Relaxed structures: Ba2BiTaO6

The crystal structure of Ba2BiTaO6 was changed from Fm-3m to R-3 or C2/m. The composition was held, and the atoms and the lattice relaxed within each structure's symmetry.

Ba2BiTaO6 (R-3), relaxed in PBE (VASP):
{"group": "R-3", "cell": {"a": 6.141, "c": 14.816}, "sites": [["Ba", "6c", 0, 0, 0.2516], ["Bi", "3a", 0, 0, 0], ["O", "18f", 0.0308, 0.574, 0.2447], ["Ta", "3b", 0, 0, 0.5]]}
